Relaxed structures: Lu2ScInN4

Biaxial strain was applied to Lu2ScInN4 in the (110) plane. Positive strain is tensile. The atoms and the rest of the lattice relaxed, so that the only stress is the imposed one.

Lu2ScInN4 (I-4m2), relaxed in PBEsol (GPAW):
{"group": "I-4m2", "cell": {"a": 4.647, "c": 9.266}, "sites": [["In", "2b", 0, 0, 0.5], ["Lu", "2a", 0, 0, 0], ["Lu", "2c", 0, 0.5, 0.25], ["N", "4e", 0, 0, 0.2458], ["N", "4f", 0, 0.5, 0.506], ["Sc", "2d", 0, 0.5, 0.75]]}

Lu2ScInN4 (I-4m2), relaxed in RPBE (SIESTA):
{"group": "I-4m2", "cell": {"a": 4.754, "c": 9.473}, "sites": [["In", "2b", 0, 0, 0.5], ["Lu", "2a", 0, 0, 0], ["Lu", "2c", 0, 0.5, 0.25], ["N", "4e", 0, 0, 0.2452], ["N", "4f", 0, 0.5, 0.5066], ["Sc", "2d", 0, 0.5, 0.75]]}

Lu2ScInN4 (I-4m2), -0.75% biaxial strain in the (110) plane, relaxed in PBEsol (GPAW):
{"group": "F222", "cell": {"a": 6.523, "b": 6.601, "c": 9.197}, "sites": [["In", "4b", 0, 0, 0.5], ["Lu", "4a", 0, 0, 0], ["Lu", "4d", 0.25, 0.25, 0.75], ["N", "8g", 0, 0, 0.2462], ["N", "8h", 0.25, 0.25, 0.0061], ["Sc", "4c", 0.25, 0.25, 0.25]]}

Lu2ScInN4 (I-4m2), -0.75% biaxial strain in the (110) plane, relaxed in RPBE (SIESTA):
{"group": "F222", "cell": {"a": 6.672, "b": 6.75, "c": 9.402}, "sites": [["In", "4b", 0, 0, 0.5], ["Lu", "4a", 0, 0, 0], ["Lu", "4d", 0.25, 0.25, 0.75], ["N", "8g", 0, 0, 0.2457], ["N", "8h", 0.25, 0.25, 0.0067], ["Sc", "4c", 0.25, 0.25, 0.25]]}

Lu2ScInN4 (I-4m2), -1.5% biaxial strain in the (110) plane, relaxed in PBEsol (GPAW):
{"group": "F222", "cell": {"a": 6.474, "b": 6.631, "c": 9.127}, "sites": [["In", "4b", 0, 0, 0.5], ["Lu", "4a", 0, 0, 0], ["Lu", "4d", 0.25, 0.25, 0.75], ["N", "8g", 0, 0, 0.2466], ["N", "8h", 0.25, 0.25, 0.0061], ["Sc", "4c", 0.25, 0.25, 0.25]]}

Lu2ScInN4 (I-4m2), -1.5% biaxial strain in the (110) plane, relaxed in RPBE (SIESTA):
{"group": "F222", "cell": {"a": 6.622, "b": 6.779, "c": 9.331}, "sites": [["In", "4b", 0, 0, 0.5], ["Lu", "4a", 0, 0, 0], ["Lu", "4d", 0.25, 0.25, 0.75], ["N", "8g", 0, 0, 0.2461], ["N", "8h", 0.25, 0.25, 0.0067], ["Sc", "4c", 0.25, 0.25, 0.25]]}

Lu2ScInN4 (I-4m2), -2.25% biaxial strain in the (110) plane, relaxed in PBEsol (GPAW):
{"group": "F222", "cell": {"a": 6.425, "b": 6.663, "c": 9.058}, "sites": [["In", "4b", 0, 0, 0.5], ["Lu", "4a", 0, 0, 0], ["Lu", "4d", 0.25, 0.25, 0.75], ["N", "8g", 0, 0, 0.2469], ["N", "8h", 0.25, 0.25, 0.0062], ["Sc", "4c", 0.25, 0.25, 0.25]]}

Lu2ScInN4 (I-4m2), -2.25% biaxial strain in the (110) plane, relaxed in RPBE (SIESTA):
{"group": "F222", "cell": {"a": 6.571, "b": 6.808, "c": 9.26}, "sites": [["In", "4b", 0, 0, 0.5], ["Lu", "4a", 0, 0, 0], ["Lu", "4d", 0.25, 0.25, 0.75], ["N", "8g", 0, 0, 0.2464], ["N", "8h", 0.25, 0.25, 0.0067], ["Sc", "4c", 0.25, 0.25, 0.25]]}

Lu2ScInN4 (I-4m2), -2.25% biaxial strain in the (110) plane, other dimensions held, relaxed in PBEsol (GPAW):
{"group": "F222", "cell": {"a": 6.425, "b": 6.573, "c": 9.058}, "sites": [["In", "4b", 0, 0, 0.5], ["Lu", "4a", 0, 0, 0], ["Lu", "4d", 0.25, 0.25, 0.75], ["N", "8g", 0, 0, 0.2466], ["N", "8h", 0.25, 0.25, 0.0061], ["Sc", "4c", 0.25, 0.25, 0.25]]}

Lu2ScInN4 (I-4m2), -2.25% biaxial strain in the (110) plane, other dimensions held, relaxed in RPBE (SIESTA):
{"group": "F222", "cell": {"a": 6.571, "b": 6.723, "c": 9.26}, "sites": [["In", "4b", 0, 0, 0.5], ["Lu", "4a", 0, 0, 0], ["Lu", "4d", 0.25, 0.25, 0.75], ["N", "8g", 0, 0, 0.2462], ["N", "8h", 0.25, 0.25, 0.0067], ["Sc", "4c", 0.25, 0.25, 0.25]]}
